Computed properties of La2Au3Ag (Pmm2)

This crystal was built from La2Au3Cu (Pmm2) by replacing Cu by Ag.

r2SCAN: meta-GGA DFT (our DFT code), gave the structure
PBEsol: plane-wave DFT (our DFT code), relaxed for itself

Computing times, on virtual CPUs of a shared AMD EPYC server
Method | k-points | One run
r2SCAN (our DFT code) | 9×8×4 | 1.9 min on 1 CPU
PBEsol (our DFT code) | 9×8×4 | 57 s on 1 CPU
r2SCAN+D3(BJ) (VASP) | 9×8×4 | not given
HSE06 (our DFT code) | 7×7×3 | 78 s on 4 CPUs
One run is the wall time to compute the 6-atom cell from scratch, at fixed geometry with those k-points, plus any analysis of its bands, orbitals and charges, which differs between methods.

The plasma energy is the unscreened one, from the bands' slopes on the Fermi surface, which was sampled on a fine grid of its own, and not on the k-mesh. It is not the plasmon's energy, which is shifted by transitions between bands. Among metals that have been measured, Drude fits to optical data mostly come within 10% of such values for simple and noble metals. They are up to about 40% lower for transition metals and their compounds, and lower still for strongly correlated ones. The mean over directions is a root mean square. Spin-orbit coupling can matter with Au: in tests on metals with 5d elements, it lowered the plasma energy by 5% typically and 17% at most. The product ρλ of resistivity and mean free path follows from the Fermi surface alone, which was sampled on a fine grid of its own, and not on the k-mesh. It assumes one mean free path λ for all electrons, and gives neither ρ nor λ by itself. The smaller it is, the less resistivity a thin film's or wire's surfaces add. As a guide to real films it is rough: among metals that have been measured, fits to resistivity against thickness match it for some, and are larger for most, at times tenfold. The mean over directions is a harmonic one. Spin-orbit coupling can matter with Au: in tests on W and Pt, it raised ρλ by 10 to 25%.

Method | Formation energy (eV/atom) | Volume per atom (Å³) | Drude plasma energy (mean over directions), in eV | Resistivity times mean free path, ρλ (mean over directions), in 10⁻¹⁶ Ω m²
r2SCAN | −0.756 | 24.46 | 4.45 | 13.8
PBEsol | −0.663 | 23.38 | 4.52 | 12.8

It has no band gap in r2SCAN. It has none in HSE06 either.

At 0 K, PBEsol finds an imaginary vibration in a supercell of 144 atoms, which may only come from too few k-points.

data_La2Au3Ag
_symmetry_space_group_name_H-M 'Pmm2'
_symmetry_Int_Tables_number 25
_cell_length_a 3.749
_cell_length_b 4.73
_cell_length_c 8.275
_cell_angle_alpha 90
_cell_angle_beta 90
_cell_angle_gamma 90
loop_
_atom_site_label
_atom_site_fract_x
_atom_site_fract_y
_atom_site_fract_z
Ag1 0.5 0 0.3292
La1 0 0 0.9888
La2 0 0.5 0.5061
Au1 0.5 0 0.6584
Au2 0.5 0.5 0.1673
Au3 0.5 0.5 0.8335